Relaxed structures: Cd4SSe2Te

In Cd4SSe2Te, a fraction x of the Cd atoms was replaced by Zn. Every composition used one cell of 16 atoms with 8 of these sites, and the atoms and the lattice relaxed.

ZnCd7S2Se4Te2 (Imm2), relaxed in PBEsol (VASP):
{"group": "Imm2", "cell": {"a": 8.56, "b": 8.607, "c": 12.145}, "sites": [["Cd", "2a", 0, 0, 0.5112], ["Cd", "2b", 0, 0.5, 0.014], ["Cd", "2b", 0, 0.5, 0.4921], ["Cd", "8e", 0.2486, 0.2678, 0.2489], ["S", "4c", 0.2378, 0, 0.8812], ["Se", "4d", 0, 0.2341, 0.1192], ["Se", "4d", 0, 0.2547, 0.6251], ["Te", "4c", 0.2492, 0.5, 0.873], ["Zn", "2a", 0, 0, 0.9903]]}

ZnCd7S2Se4Te2 (Imm2), relaxed in r2SCAN (VASP):
{"group": "Imm2", "cell": {"a": 8.635, "b": 8.68, "c": 12.239}, "sites": [["Cd", "2a", 0, 0, 0.511], ["Cd", "2b", 0, 0.5, 0.0135], ["Cd", "2b", 0, 0.5, 0.4926], ["Cd", "8e", 0.2487, 0.2675, 0.2487], ["S", "4c", 0.2372, 0, 0.8814], ["Se", "4d", 0, 0.2343, 0.119], ["Se", "4d", 0, 0.2543, 0.6251], ["Te", "4c", 0.2493, 0.5, 0.873], ["Zn", "2a", 0, 0, 0.9909]]}

Zn5Cd3S2Se4Te2 (Cm), relaxed in PBEsol (VASP):
{"group": "Cm", "cell": {"a": 14.337, "b": 8.253, "c": 8.252, "beta": 124.91}, "sites": [["Cd", "2a", 0.0017, 0.5, 0.4839], ["Cd", "2a", 0.0038, 0.5, 0.0221], ["Cd", "2a", 0.4999, 0.5, 0.4811], ["S", "2a", 0.361, 0, 0.1116], ["S", "2a", 0.3676, 0.5, 0.1058], ["Se", "4b", 0.1301, 0.2379, 0.1291], ["Se", "4b", 0.1365, 0.2496, 0.6396], ["Te", "2a", 0.3673, 0, 0.6187], ["Te", "2a", 0.3714, 0.5, 0.6308], ["Zn", "2a", 0.4999, 0.5, 0.017], ["Zn", "4b", 0.2402, 0.2507, 0.4887], ["Zn", "4b", 0.2569, 0.2494, 0.007]]}

Zn5Cd3S2Se4Te2 (Cm), relaxed in r2SCAN (VASP):
{"group": "Cm", "cell": {"a": 14.437, "b": 8.309, "c": 8.305, "beta": 124.88}, "sites": [["Cd", "2a", 0.0017, 0.5, 0.484], ["Cd", "2a", 0.0042, 0.5, 0.0224], ["Cd", "2a", 0.4998, 0.5, 0.4808], ["S", "2a", 0.3609, 0, 0.1113], ["S", "2a", 0.3675, 0.5, 0.1051], ["Se", "4b", 0.1304, 0.2376, 0.13], ["Se", "4b", 0.1364, 0.2496, 0.6396], ["Te", "2a", 0.3672, 0, 0.6188], ["Te", "2a", 0.3711, 0.5, 0.6304], ["Zn", "2a", 0.0001, 0, 0.0166], ["Zn", "4b", 0.2402, 0.2504, 0.4895], ["Zn", "4b", 0.2567, 0.2489, 0.0062]]}

Zn3CdSSe2Te (Ima2), relaxed in PBEsol (VASP):
{"group": "Ima2", "cell": {"a": 8.194, "b": 8.194, "c": 11.584}, "sites": [["Cd", "4b", 0.25, 0.23, 0.7475], ["S", "4b", 0.25, 0.5132, 0.3821], ["Se", "8c", 0.0122, 0.7477, 0.6197], ["Te", "4b", 0.25, 0.5074, 0.8781], ["Zn", "4a", 0, 0, 0.5103], ["Zn", "4a", 0, 0, 0.9928], ["Zn", "4b", 0.25, 0.7341, 0.2498]]}

Zn3CdSSe2Te (Ima2), relaxed in r2SCAN (VASP):
{"group": "Ima2", "cell": {"a": 8.252, "b": 8.243, "c": 11.657}, "sites": [["Cd", "4b", 0.25, 0.2293, 0.7472], ["S", "4b", 0.25, 0.5139, 0.3823], ["Se", "8c", 0.0124, 0.7483, 0.6197], ["Te", "4b", 0.25, 0.5069, 0.8781], ["Zn", "4a", 0, 0, 0.5098], ["Zn", "4a", 0, 0, 0.9934], ["Zn", "4b", 0.25, 0.7349, 0.2497]]}
